Computed properties of SrCO3 (Pmmn)

The starting structure is a calculated one from the Open Quantum Materials Database.

How was it computed?
The geometry is from HSE06 (VASP, 520 eV cutoff) under symmetry constraints. Values from r2SCAN (VASP) follow a separate relaxation.

Computing times, on virtual CPUs of a shared Intel Xeon server
Method | k-points | One run
HSE06 (VASP) | 3×3×4 | 5.8 min on 6 CPUs
r2SCAN (VASP) | 5×5×6 | 2.7 min on 1 CPU
r2SCAN+rVV10 (VASP) | 5×5×6 | 4.7 min on 1 CPU
mTASK (VASP) | 5×5×6 | 2.3 min on 1 CPU
RS-DDH (VASP) | 3×3×3 | 2.7 min on 4 CPUs
HSE06+BSE (VASP) | 6×6×7 | 27 min on 16 CPUs
One run is the wall time to compute the 10-atom cell from scratch, at fixed geometry with those k-points, plus any analysis of its bands, orbitals and charges, which differs between methods. One run of RS-DDH (VASP) leaves out the run for its permittivity. Semilocal runs correct the energies, forces and stresses of HSE06 (VASP) for a coarse k-mesh, and a single run's time leaves them out. The time of a method with +BSE in its name includes its semilocal bands and screening, but not the run whose gap it borrows.

A machine-learned potential finds that this structure, once disturbed, distorts and gains at least 105 meV per atom. The formation energy's elemental references include diamond-cubic C. The HSE06 k-mesh is coarse, which can put its gap about 0.05 eV off.

What does the calculation predict?
Property | Method and value
Band gap (eV) | HSE06 gives 6.58, r2SCAN gives 5.24
Formation energy (eV/atom) | HSE06 gives −2.281, r2SCAN gives −2.401
Volume per atom (Å³) | HSE06 gives 11.89, r2SCAN gives 11.66

In HSE06 the gap is indirect; the valence edge is mainly O p. Excitons were added by the Bethe-Salpeter equation (HSE06+BSE, in VASP), on PBEsol bands moved rigidly to the gap of HSE06. In tests, such excitons' binding energies lay up to 35% above those of published calculations. The ions are held still. In a polar crystal their screening weakens the real binding, at times severalfold if it is well under 1 eV. The equation's k-mesh and limited bands can put its refractive index 5% off, or 10% near the absorption edge. HSE06's gap is often 1 to 3 eV too narrow in a wide-gap crystal, and about 1 eV in a thin film, which puts the excitons too low by as much, and an index up to 15% too high. In HSE06+BSE, the lowest direct exciton's binding energy is 2.23 eV, the lowest bright exciton's energy is 5.92 eV and the mean refractive index at 589 nm is 1.79. The binding energy counts from the smallest direct gap, and that exciton is dark or weak.

What has been measured?
A sample of this composition has been made, with a cell that fits Pnma (Biedermann et al., 2017).

What is known of its stability?
At 0 K, PBEsol in the program VASP finds it unstable, with imaginary vibration at the zone centre (down to 28i cm⁻¹).

Where are the atoms?
The crystal is orthorhombic (Pmmn). Its primitive cell in JSON:
{"lattice_angstrom": [[5.128, 0.0, 0.0], [0.0, 5.2023, 0.0], [0.0, 0.0, 4.4556]], "species": ["C", "C", "O", "O", "O", "O", "O", "O", "Sr", "Sr"], "fractional": [[0.0, 0.5, 0.4934], [0.5, 0.0, 0.5066], [0.0, 0.5, 0.2033], [0.5, 0.0, 0.7967], [0.0, 0.2851, 0.6342], [0.5, 0.2149, 0.3658], [0.0, 0.7149, 0.6342], [0.5, 0.7851, 0.3658], [0.0, 0.0, 0.1173], [0.5, 0.5, 0.8827]]}